Relaxed structures: AlVO4

In AlVO4, one V atom in 6 was replaced by Ge or Sn. All runs used one cell of 36 atoms, in which the atoms and the lattice relaxed.

Ge substituting for V in AlVO4 (C2/m), 1 in 6, spin-polarized, relaxed in r2SCAN (VASP):
36
Lattice="1.9187 -3.6148 -6.0217 -3.9248 1.8035 -6.0362 5.844 5.4189 0.019" pbc="T T T"
Al -0.201 -1.806 -10.153
O 1.678 1.788 -10.237
O 0.095 -0.012 -9.903
O 3.797 3.6 -9.833
O 1.938 3.599 -8.261
O -0.204 1.811 -8.157
O -0.207 -1.818 -8.13
O 1.973 -0.008 -8.127
Al 0.128 0.01 -7.92
Al 0.176 3.61 -7.922
O -1.789 0.011 -7.789
O 4.063 1.785 -7.754
Ge 3.657 3.604 -7.841
V 3.597 -0.024 -7.598
V -2.251 1.819 -7.62
O 0.323 0.016 -6.071
O 0.304 3.6 -6.074
O 3.513 -0.074 -5.952
O 6.18 1.797 -6.009
O -2.332 1.859 -5.969
O 3.599 3.624 -5.992
V 0.232 0.001 -4.425
V 6.034 1.808 -4.353
V 0.234 3.616 -4.424
O -0.22 1.807 -4.19
O 5.627 3.625 -4.182
Al 3.694 -0.016 -4.1
Al 3.708 3.625 -4.109
O 4.015 1.811 -3.968
O 1.855 -0.008 -3.892
O 1.863 3.631 -3.92
O 4.022 5.423 -3.917
O 0.043 0.008 -2.099
O 3.728 3.61 -2.12
O 2.155 1.805 -1.845
Al 4.053 5.401 -1.842

Ge substituting for V in AlVO4 (C2/m), 1 in 6, spin-polarized, relaxed in PBEsol (VASP):
36
Lattice="1.9247 -3.6252 -6.0026 -3.9349 1.8086 -6.0163 5.8593 5.4336 0.0186" pbc="T T T"
O 1.689 1.79 -10.198
Al -0.202 -1.812 -10.113
O 0.095 -0.012 -9.874
O 3.802 3.61 -9.8
O 1.942 3.613 -8.243
O -0.207 -1.824 -8.094
O 1.981 -0.012 -8.101
O -0.201 1.818 -8.127
Al 0.131 0.01 -7.893
Al 0.173 3.624 -7.898
O -1.791 0.024 -7.777
Ge 3.658 3.615 -7.767
O 4.073 1.778 -7.745
V 3.612 -0.032 -7.592
V -2.253 1.832 -7.608
O 0.325 0.025 -6.044
O 6.198 1.794 -5.989
O -2.332 1.858 -5.956
O 0.304 3.608 -6.046
O 3.597 3.635 -5.972
O 3.531 -0.069 -5.944
V 0.229 0.002 -4.398
V 0.23 3.627 -4.397
V 6.056 1.814 -4.332
O -0.219 1.812 -4.166
O 5.651 3.636 -4.174
Al 3.709 -0.015 -4.088
Al 3.714 3.634 -4.14
O 4.032 1.813 -3.957
O 1.859 -0.008 -3.874
O 1.861 3.641 -3.895
O 4.037 5.438 -3.899
O 0.048 0.007 -2.094
O 3.734 3.616 -2.118
O 2.158 1.808 -1.844
Al 4.064 5.41 -1.844

Sn substituting for V in AlVO4 (C2/m), 1 in 6, spin-polarized, relaxed in r2SCAN (VASP):
36
Lattice="1.9505 -3.6558 -6.1129 -3.9446 1.7976 -6.0974 5.8925 5.4506 0.022" pbc="T T T"
O 1.707 1.767 -10.401
Al -0.172 -1.842 -10.279
O 0.13 -0.035 -10.01
O 3.833 3.592 -10.038
O 1.84 3.574 -8.461
O -0.182 1.83 -8.298
O -0.131 -1.85 -8.248
O 2.01 -0.017 -8.207
Al 0.173 0.015 -8.035
O -1.727 0.085 -7.882
Al 0.158 3.594 -7.932
Sn 3.673 3.591 -7.878
O 4.19 1.658 -7.834
V 3.639 -0.08 -7.69
V -2.24 1.826 -7.676
O 0.314 0.026 -6.158
O 6.244 1.795 -6.131
O 0.359 3.59 -6.107
O 3.558 -0.163 -6.043
O -2.308 1.868 -6.021
O 3.518 3.634 -5.88
V 0.25 0 -4.505
V 6.078 1.823 -4.479
V 0.247 3.635 -4.447
O 5.691 3.643 -4.259
Al 3.735 -0.019 -4.184
O -0.217 1.809 -4.236
O 4.039 1.816 -4.18
Al 3.746 3.635 -4.078
O 1.874 -0.001 -4
O 1.856 3.644 -3.89
O 4.075 5.448 -3.903
O 3.8 3.581 -2.158
O 0.081 -0.014 -2.109
O 2.194 1.803 -1.866
Al 4.137 5.403 -1.887

Sn substituting for V in AlVO4 (C2/m), 1 in 6, spin-polarized, relaxed in PBEsol (VASP):
36
Lattice="1.9625 -3.664 -6.0973 -3.9452 1.8046 -6.076 5.9033 5.4638 0.0131" pbc="T T T"
O 1.73 1.773 -10.367
Al -0.16 -1.845 -10.246
O 0.144 -0.033 -9.988
O 3.849 3.608 -10.013
O 1.856 3.588 -8.453
O -0.168 1.84 -8.272
O -0.12 -1.851 -8.215
O 2.026 -0.017 -8.184
Al 0.184 0.017 -8.012
O -1.717 0.099 -7.883
Al 0.166 3.61 -7.907
O 4.21 1.658 -7.849
Sn 3.688 3.606 -7.812
V 3.663 -0.076 -7.691
V -2.231 1.836 -7.665
O 0.317 0.034 -6.134
O 6.262 1.791 -6.121
O 0.368 3.602 -6.081
O 3.587 -0.143 -6.04
O -2.304 1.871 -6.011
O 3.48 3.594 -5.863
V 0.251 0.008 -4.482
V 6.107 1.833 -4.467
V 0.246 3.649 -4.423
O 5.708 3.653 -4.268
Al 3.75 -0.025 -4.178
O -0.212 1.816 -4.217
O 4.062 1.813 -4.155
Al 3.752 3.649 -4.101
O 1.881 0.003 -3.991
O 1.855 3.653 -3.867
O 4.093 5.466 -3.898
O 3.811 3.59 -2.161
O 0.089 -0.012 -2.11
O 2.2 1.81 -1.864
Al 4.148 5.416 -1.897
